Trigonal Sc2TaNbSe6 from first principles

This crystal was derived from ScNbTe3 (R-3; itself made from Zr2Te3 by substitution) by replacing Te by Se, then replacing 50% of the Nb by Ta in an ordered pattern.

PBE: plane-wave DFT (VASP), gave the structure
SevenNet-l3i5: machine-learned potential, relaxed for itself

Computing times, on virtual CPUs of a shared server
Method | k-points | One run
PBE (VASP) | 6×6×6 | 3.8 min on 2 CPUs
SevenNet-l3i5 | n/a | under 1 s on 1 CPU
One run is the wall time to compute the 10-atom cell from scratch, at fixed geometry with those k-points, plus any analysis of its bands, orbitals and charges, which differs between methods.

A machine-learned potential finds that this structure, once disturbed, distorts and gains at least 11 meV per atom. The density of states is a broadened average over interpolated bands, and can be 20% or more from the value at the Fermi level itself.

Method | Formation energy (eV/atom) | Volume per atom (Å³) | Density of states within 0.4 eV of E_F (states/eV per atom)
PBE | −1.162 | 22.58 | 0.49
SevenNet-l3i5 | −1.160 | 22.74 | n/a

It has no band gap in PBE, and the states at the Fermi level are mainly Nb d and Ta d.

At 0 K, SevenNet-l3i5 finds it unstable, with imaginary vibration at the zone centre (down to 57i cm⁻¹).

The crystal is trigonal (R3). Its primitive cell in extended XYZ format, in Å:
10
Lattice="3.1605 1.8247 6.5268 -3.1605 1.8247 6.5268 0 -3.6494 6.5268" pbc="T T T"
Sc 0 0 9.791
Sc 0 0 19.558
Ta 0 0 3.225
Nb 0 0 16.362
Se -1.105 1.8 11.417
Se 2.111 0.057 11.417
Se -1.006 -1.857 11.417
Se 1.035 1.847 8.169
Se -2.117 -0.028 8.169
Se 1.082 -1.82 8.169